Relaxed structures: Ti5NiGa4

Films of Ti5NiGa4 were cut with (110) or (101) faces. Each has the bulk's composition, and bare surfaces. Indices refer to the conventional cell of the ordered crystal (P4/mmm). The in-plane lattice was held at the bulk's, and all atoms relaxed.

Ti5NiGa4 (P4/mmm), relaxed in r2SCAN+rVV10:
{"group": "P4/mmm", "cell": {"a": 2.78, "c": 19.19}, "sites": [["Ga", "2h", 0.5, 0.5, 0.103], ["Ga", "2h", 0.5, 0.5, 0.3088], ["Ni", "1d", 0.5, 0.5, 0.5], ["Ti", "1a", 0, 0, 0], ["Ti", "2g", 0, 0, 0.206], ["Ti", "2g", 0, 0, 0.4115]]}

The (101) surface of Ti5NiGa4 (P4/mmm), 11.0 Å film, spin-polarized, relaxed in r2SCAN:
40
Lattice="19.4403 0 0 0 2.7886 0 0 0 23.4758" pbc="T T F"
Ti 11.054 0 6.547
Ga 1.73 1.394 6.601
Ti 15.163 0 7.108
Ga 5.628 1.394 7.16
Ti 19.16 0 7.66
Ni 9.297 1.394 7.763
Ga 12.969 1.394 7.958
Ti 3.522 0 8.171
Ga 16.959 1.394 8.588
Ti 7.411 0 8.679
Ti 10.791 0 9.195
Ga 1.386 1.394 9.33
Ti 14.742 0 9.719
Ga 5.261 1.394 9.874
Ti 18.653 0 10.377
Ni 8.843 1.394 10.398
Ga 12.584 1.394 10.814
Ti 3.106 0 11.001
Ga 16.49 1.394 11.392
Ti 7.031 0 11.537
Ti 10.41 0 11.939
Ga 0.951 1.394 12.084
Ti 14.335 0 12.475
Ga 4.857 1.394 12.662
Ti 18.228 0 13.099
Ni 8.598 1.394 13.078
Ga 12.18 1.394 13.601
Ti 2.699 0 13.756
Ga 16.055 1.394 14.146
Ti 6.65 0 14.281
Ti 10.03 0 14.797
Ga 0.482 1.394 14.887
Ti 13.919 0 15.305
Ga 4.472 1.394 15.518
Ni 8.144 1.394 15.712
Ti 17.721 0 15.816
Ga 11.813 1.394 16.315
Ti 2.278 0 16.368
Ti 6.387 0 16.928
Ga 15.712 1.394 16.875

The (101) surface of Ti5NiGa4 (P4/mmm), 11.0 Å film, spin-polarized, relaxed in PBEsol:
40
Lattice="19.3071 0 0 0 2.7689 0 0 0 23.4758" pbc="T T F"
Ga 1.724 1.384 6.642
Ti 10.949 0 6.662
Ti 15.054 0 7.167
Ga 5.579 1.384 7.174
Ti 19.02 0 7.703
Ni 9.23 1.384 7.793
Ga 12.882 1.384 7.988
Ti 3.501 0 8.213
Ga 16.829 1.384 8.629
Ti 7.34 0 8.7
Ti 10.746 0 9.244
Ga 1.378 1.384 9.354
Ti 14.629 0 9.746
Ga 5.227 1.384 9.896
Ti 18.519 0 10.391
Ni 8.774 1.384 10.402
Ga 12.491 1.384 10.838
Ti 3.094 0 11.017
Ga 16.375 1.384 11.401
Ti 6.99 0 11.554
Ti 10.332 0 11.922
Ga 0.947 1.384 12.075
Ti 14.227 0 12.459
Ga 4.831 1.384 12.638
Ti 18.11 0 13.085
Ni 8.548 1.384 13.074
Ga 12.095 1.384 13.58
Ti 2.693 0 13.73
Ga 15.943 1.384 14.122
Ti 6.575 0 14.232
Ti 9.982 0 14.776
Ga 0.493 1.384 14.847
Ti 13.821 0 15.263
Ga 4.439 1.384 15.488
Ni 8.092 1.384 15.683
Ti 17.609 0 15.773
Ti 2.267 0 16.309
Ga 11.743 1.384 16.302
Ti 6.373 0 16.814
Ga 15.598 1.384 16.834

The (101) surface of Ti5NiGa4 (P4/mmm), 11.0 Å film, spin-polarized, relaxed in r2SCAN+rVV10 (doubtful):
40
Lattice="19.3862 0 0 0 2.7799 0 0 0 23.4758" pbc="T T F"
Ti 11.072 0 6.563
Ga 1.719 1.39 6.592
Ti 15.094 0 7.082
Ga 5.701 1.39 7.136
Ti 19.045 0 7.615
Ni 9.302 1.39 7.759
Ga 12.948 1.39 8.003
Ti 3.543 0 8.112
Ga 16.874 1.39 8.586
Ti 7.432 0 8.687
Ti 10.779 0 9.211
Ga 1.377 1.39 9.275
Ti 14.706 0 9.74
Ga 5.274 1.39 9.829
Ti 18.581 0 10.329
Ni 8.834 1.39 10.406
Ti 3.125 0 10.917
Ga 12.564 1.39 10.852
Ga 16.44 1.39 11.436
Ti 7.001 0 11.527
Ti 10.391 0 11.948
Ga 0.953 1.39 12.039
Ti 14.268 0 12.559
Ga 4.829 1.39 12.624
Ti 18.198 0 13.146
Ni 8.559 1.39 13.07
Ga 12.119 1.39 13.646
Ti 2.687 0 13.736
Ga 16.016 1.39 14.201
Ti 6.613 0 14.264
Ti 9.961 0 14.788
Ga 0.518 1.39 14.89
Ti 13.85 0 15.364
Ga 4.445 1.39 15.473
Ni 8.091 1.39 15.717
Ti 17.734 0 15.861
Ga 11.692 1.39 16.34
Ti 2.299 0 16.394
Ti 6.321 0 16.912
Ga 15.674 1.39 16.884
